Relaxed structures: Mg7Sc

One point defect at a time was put into Mg7Sc: Sc-on-Mg antisite (next to 10 Mg and 2 Sc); Sc vacancy. The perfect cell has 72 atoms. Its lattice was held, and the atoms relaxed.

Mg7Sc (I4/mmm), relaxed in r2SCAN:
{"group": "I4/mmm", "cell": {"a": 4.506, "c": 17.923}, "sites": [["Mg", "2b", 0, 0, 0.5], ["Mg", "4e", 0, 0, 0.2461], ["Mg", "8g", 0, 0.5, 0.1261], ["Sc", "2a", 0, 0, 0]]}

Mg7Sc (I4/mmm), relaxed in PBEsol:
{"group": "I4/mmm", "cell": {"a": 4.482, "c": 17.919}, "sites": [["Mg", "2b", 0, 0, 0.5], ["Mg", "4e", 0, 0, 0.2462], ["Mg", "8g", 0, 0.5, 0.125], ["Sc", "2a", 0, 0, 0]]}

Mg7Sc (I4/mmm), relaxed in r2SCAN+rVV10:
{"group": "I4/mmm", "cell": {"a": 4.498, "c": 17.898}, "sites": [["Mg", "2b", 0, 0, 0.5], ["Mg", "4e", 0, 0, 0.2461], ["Mg", "8g", 0, 0.5, 0.1261], ["Sc", "2a", 0, 0, 0]]}

A neutral Sc-on-Mg antisite (next to 10 Mg and 2 Sc) in Mg7Sc (I4/mmm), 72-atom cell, relaxed in r2SCAN:
{"group": "Imm2", "cell": {"a": 13.519, "b": 13.519, "c": 17.923}, "sites": [["Mg", "2a", 0, 0, 0.0391], ["Mg", "2a", 0, 0, 0.2923], ["Mg", "2a", 0, 0, 0.5409], ["Mg", "2b", 0, 0.5, 0.1673], ["Mg", "2b", 0, 0.5, 0.4206], ["Mg", "2b", 0, 0.5, 0.913], ["Mg", "4c", 0.1659, 0, 0.6664], ["Mg", "4c", 0.1661, 0, 0.9206], ["Mg", "4c", 0.1663, 0, 0.4128], ["Mg", "4c", 0.1668, 0.5, 0.792], ["Mg", "4c", 0.1672, 0.5, 0.54], ["Mg", "4c", 0.1676, 0.5, 0.0417], ["Mg", "4c", 0.1683, 0.5, 0.2936], ["Mg", "4d", 0, 0.166, 0.4204], ["Mg", "4d", 0, 0.1667, 0.1666], ["Mg", "4d", 0, 0.1691, 0.9137], ["Mg", "4d", 0, 0.3331, 0.5402], ["Mg", "4d", 0, 0.3334, 0.2929], ["Mg", "4d", 0, 0.3338, 0.7925], ["Mg", "4d", 0, 0.3346, 0.0409], ["Mg", "8e", 0.1661, 0.3322, 0.4131], ["Mg", "8e", 0.1663, 0.1684, 0.7935], ["Mg", "8e", 0.1666, 0.1666, 0.5404], ["Mg", "8e", 0.1669, 0.334, 0.6657], ["Mg", "8e", 0.167, 0.1674, 0.0407], ["Mg", "8e", 0.167, 0.335, 0.921], ["Mg", "8e", 0.167, 0.1663, 0.2925], ["Sc", "2a", 0, 0, 0.7926], ["Sc", "2b", 0, 0.5, 0.6655], ["Sc", "4c", 0.1656, 0, 0.1656], ["Sc", "4d", 0, 0.1669, 0.6665], ["Sc", "8e", 0.1665, 0.3333, 0.167]]}

A neutral Sc-on-Mg antisite (next to 10 Mg and 2 Sc) in Mg7Sc (I4/mmm), 72-atom cell, relaxed in PBEsol:
{"group": "Imm2", "cell": {"a": 13.447, "b": 13.447, "c": 17.919}, "sites": [["Mg", "2a", 0, 0, 0.0404], ["Mg", "2a", 0, 0, 0.2914], ["Mg", "2a", 0, 0, 0.5415], ["Mg", "2b", 0, 0.5, 0.1673], ["Mg", "2b", 0, 0.5, 0.4207], ["Mg", "2b", 0, 0.5, 0.9132], ["Mg", "4c", 0.1654, 0, 0.9202], ["Mg", "4c", 0.1656, 0, 0.6668], ["Mg", "4c", 0.1665, 0, 0.4127], ["Mg", "4c", 0.1667, 0.5, 0.7908], ["Mg", "4c", 0.1674, 0.5, 0.0427], ["Mg", "4c", 0.1675, 0.5, 0.5411], ["Mg", "4c", 0.1681, 0.5, 0.2926], ["Mg", "4d", 0, 0.1661, 0.4202], ["Mg", "4d", 0, 0.1668, 0.1667], ["Mg", "4d", 0, 0.1685, 0.9133], ["Mg", "4d", 0, 0.333, 0.5414], ["Mg", "4d", 0, 0.3335, 0.2919], ["Mg", "4d", 0, 0.3338, 0.7914], ["Mg", "4d", 0, 0.3342, 0.0419], ["Mg", "8e", 0.1659, 0.1678, 0.7925], ["Mg", "8e", 0.1663, 0.3323, 0.4133], ["Mg", "8e", 0.1667, 0.1664, 0.5413], ["Mg", "8e", 0.1668, 0.1673, 0.0418], ["Mg", "8e", 0.1668, 0.3348, 0.9208], ["Mg", "8e", 0.1669, 0.3338, 0.6659], ["Mg", "8e", 0.1672, 0.1666, 0.2914], ["Sc", "2a", 0, 0, 0.7919], ["Sc", "2b", 0, 0.5, 0.6654], ["Sc", "4c", 0.1655, 0, 0.1658], ["Sc", "4d", 0, 0.1664, "2/3"], ["Sc", "8e", 0.1665, 0.3335, 0.1671]]}

A neutral Sc-on-Mg antisite (next to 10 Mg and 2 Sc) in Mg7Sc (I4/mmm), 72-atom cell, relaxed in r2SCAN+rVV10:
{"group": "Imm2", "cell": {"a": 13.494, "b": 13.494, "c": 17.898}, "sites": [["Mg", "2a", 0, 0, 0.039], ["Mg", "2a", 0, 0, 0.2923], ["Mg", "2a", 0, 0, 0.5408], ["Mg", "2b", 0, 0.5, 0.1675], ["Mg", "2b", 0, 0.5, 0.4206], ["Mg", "2b", 0, 0.5, 0.9131], ["Mg", "4c", 0.1659, 0, 0.6664], ["Mg", "4c", 0.1659, 0, 0.9206], ["Mg", "4c", 0.1663, 0, 0.4128], ["Mg", "4c", 0.1668, 0.5, 0.792], ["Mg", "4c", 0.1673, 0.5, 0.54], ["Mg", "4c", 0.1675, 0.5, 0.0417], ["Mg", "4c", 0.1687, 0.5, 0.2936], ["Mg", "4d", 0, 0.166, 0.4204], ["Mg", "4d", 0, 0.1667, 0.1666], ["Mg", "4d", 0, 0.1691, 0.9137], ["Mg", "4d", 0, 0.3331, 0.5402], ["Mg", "4d", 0, 0.3335, 0.2929], ["Mg", "4d", 0, 0.3338, 0.7925], ["Mg", "4d", 0, 0.3346, 0.041], ["Mg", "8e", 0.1662, 0.1685, 0.7935], ["Mg", "8e", 0.1662, 0.3322, 0.4132], ["Mg", "8e", 0.1667, 0.1666, 0.5404], ["Mg", "8e", 0.1669, 0.1674, 0.0407], ["Mg", "8e", 0.167, 0.334, 0.6657], ["Mg", "8e", 0.167, 0.335, 0.921], ["Mg", "8e", 0.167, 0.1664, 0.2925], ["Sc", "2a", 0, 0, 0.7925], ["Sc", "2b", 0, 0.5, 0.6655], ["Sc", "4c", 0.1655, 0, 0.1656], ["Sc", "4d", 0, 0.1669, 0.6665], ["Sc", "8e", 0.1666, 0.3333, 0.1671]]}

A neutral Sc vacancy in Mg7Sc (I4/mmm), 72-atom cell, relaxed in r2SCAN:
{"group": "I4/mmm", "cell": {"a": 13.519, "c": 17.923}, "sites": [["Mg", "2b", 0, 0, 0.5], ["Mg", "4e", 0, 0, 0.2465], ["Mg", "8g", 0, 0.5, 0.1266], ["Mg", "8h", 0.1642, 0.1642, 0], ["Mg", "8j", 0, 0.3324, 0.5], ["Mg", "16m", 0.1663, 0.1663, 0.2535], ["Mg", "16n", 0, 0.1657, 0.1242], ["Mg", "16n", 0, 0.1665, 0.374], ["Mg", "16n", 0, 0.3334, 0.2462], ["Mg", "32o", 0.1664, 0.3325, 0.1255], ["Sc", "8h", 0.1669, 0.1669, 0.5], ["Sc", "8i", 0, 0.3369, 0]]}

A neutral Sc vacancy in Mg7Sc (I4/mmm), 72-atom cell, relaxed in PBEsol:
{"group": "I4/mmm", "cell": {"a": 13.447, "c": 17.919}, "sites": [["Mg", "2b", 0, 0, 0.5], ["Mg", "4e", 0, 0, 0.2465], ["Mg", "8g", 0, 0.5, 0.1256], ["Mg", "8h", 0.1643, 0.1643, 0], ["Mg", "8j", 0, 0.3325, 0.5], ["Mg", "16m", 0.1664, 0.1664, 0.2534], ["Mg", "16n", 0, 0.1658, 0.1233], ["Mg", "16n", 0, 0.1666, 0.3749], ["Mg", "16n", 0, 0.3335, 0.2464], ["Mg", "32o", 0.1663, 0.3325, 0.1246], ["Sc", "8h", 0.167, 0.167, 0.5], ["Sc", "8i", 0, 0.3366, 0]]}

A neutral Sc vacancy in Mg7Sc (I4/mmm), 72-atom cell, relaxed in r2SCAN+rVV10:
{"group": "I4/mmm", "cell": {"a": 13.494, "c": 17.898}, "sites": [["Mg", "2b", 0, 0, 0.5], ["Mg", "4e", 0, 0, 0.2466], ["Mg", "8g", 0, 0.5, 0.1267], ["Mg", "8h", 0.164, 0.164, 0], ["Mg", "8j", 0, 0.3324, 0.5], ["Mg", "16m", 0.1663, 0.1663, 0.2535], ["Mg", "16n", 0, 0.1656, 0.1242], ["Mg", "16n", 0, 0.1666, 0.374], ["Mg", "16n", 0, 0.3334, 0.2462], ["Mg", "32o", 0.1663, 0.3325, 0.1256], ["Sc", "8h", 0.1669, 0.1669, 0.5], ["Sc", "8i", 0, 0.3369, 0]]}
